Relaxed structures: SnPtSe4

The amount of P in SnPtSe4 was varied, by putting it in place of one Se atom (next to 3 Pt) in cells of 24 and 6 atoms. In each cell the atoms and the lattice relaxed.

P substituting for Se (next to 3 Pt) in SnPtSe4 (P-3m1), 6.25% P, relaxed in PBE+D3(BJ) (VASP):
{"group": "P3m1", "cell": {"a": 7.637, "c": 10.48}, "sites": [["P", "1a", 0, 0, 0.1047], ["Pt", "1c", "2/3", "1/3", 0.0051], ["Pt", "3d", 0.1643, 0.3286, 0.0073], ["Se", "1a", 0, 0, 0.6521], ["Se", "1b", "1/3", "2/3", 0.3469], ["Se", "1b", "1/3", "2/3", 0.8804], ["Se", "3d", 0.0004, 0.5002, 0.1239], ["Se", "3d", 0.3242, 0.1621, 0.341], ["Se", "3d", 0.3316, 0.1658, 0.8871], ["Se", "3d", 0.5028, 0.0056, 0.6491], ["Sn", "1c", "2/3", "1/3", 0.4877], ["Sn", "3d", 0.1666, 0.3332, 0.4994]]}

P substituting for Se (next to 3 Pt) in SnPtSe4 (P-3m1), 25% P, relaxed in PBE+D3(BJ) (VASP):
6
Lattice="1.9038 -3.2975 0 1.9038 3.2975 0 0 0 10.1629" pbc="T T T"
Pt 0 0 0.223
P 1.904 -1.099 1.185
Se 1.904 1.099 3.337
Sn 0 0 4.98
Se 1.904 -1.099 6.592
Se 1.904 1.099 9.091
